Computed properties of CaPtGeSi2 (I4mm)

The starting structure is a calculated one from the Open Quantum Materials Database.

Method
The geometry is from r2SCAN (our DFT code, 500 eV cutoff) under symmetry constraints. Values from PBEsol (our DFT code) follow a separate relaxation.

Computing times, on virtual CPUs of a shared AMD EPYC server
Method | k-points | One run
r2SCAN (our DFT code) | 10×10×10 | 75 s on 1 CPU
PBEsol (our DFT code) | 10×10×10 | 40 s on 1 CPU
MS2 (VASP) | 10×10×10 | not given
HSE06 (our DFT code) | 8×8×8 | 77 s on 4 CPUs
HSE03 (our DFT code) | 8×8×8 | 72 s on 4 CPUs
RPA@r2SCAN (VASP) | n/a | not given
One run is the wall time to compute the 5-atom cell from scratch, at fixed geometry with those k-points, plus any analysis of its bands, orbitals and charges, which differs between methods. The RPA's time for a cell covers about twenty starts of its program, on the primitive cell and several k-meshes, which count as one run.

The plasma energy is the unscreened one, from the bands' slopes on the Fermi surface, which was sampled on a fine grid of its own, and not on the k-mesh. It is not the plasmon's energy, which is shifted by transitions between bands. Among metals that have been measured, Drude fits to optical data mostly come within 10% of such values for simple and noble metals. They are up to about 40% lower for transition metals and their compounds, and lower still for strongly correlated ones. The mean over directions is a root mean square. Spin-orbit coupling can matter with Pt: in tests on metals with 5d elements, it lowered the plasma energy by 5% typically and 17% at most. The resistivity is only the part that phonons cause in a perfect, ordered crystal, by the Boltzmann equation with harmonic phonons and no thermal expansion. In tests, half of 74 compounds measured 1.1 to 2 times r2SCAN's value, or 1.2 to 2.1 times PBEsol's, in part from their defects. A quarter measured more, carbides often several times as much, and a few about a third less than was computed. Spin-orbit coupling is left out, and can matter with Pt: in tests with Ta, W, Re, Ir and Pt, leaving it out put the resistivity 4 to 36% low. The mean over directions is the inverse of the mean conductivity, and is near a polycrystal's value.

Structure
The crystal is tetragonal (I4mm). Its primitive cell in POSCAR format:
CaPtGeSi2
1.0
-4.284 0 0
0 4.284 0
2.142 -2.142 -4.9994
Si Ca Ge Pt
2 1 1 1
Direct
0.7557 0.2557 0.5113
0.2557 0.7557 0.5113
0.9973 0.9973 0.9946
0.4012 0.4012 0.8025
0.6486 0.6486 0.2971

Stability
At 0 K, r2SCAN finds no imaginary vibration in a supercell of 135 atoms. The RPA's numerical error is about 5 meV per atom in a crystal with a clear gap and 15 in one without, or at times three times that, so it doesn't resolve smaller differences. In RPA@r2SCAN (VASP), at the r2SCAN geometry, this crystal's formation energy from the elements is −0.535 eV/atom.

Properties
Formation energy (eV/atom): r2SCAN gives −0.644, PBEsol gives −0.676
Volume per atom (Å³): r2SCAN gives 18.35, PBEsol gives 18.12
Resistivity from phonons at 300 K (mean over directions), in μΩ cm: r2SCAN gives 28.9, PBEsol gives 26.1
Drude plasma energy (mean over directions), in eV: r2SCAN gives 4.48, PBEsol gives 4.44

It has no band gap in r2SCAN. It has none in HSE06 or HSE03 either.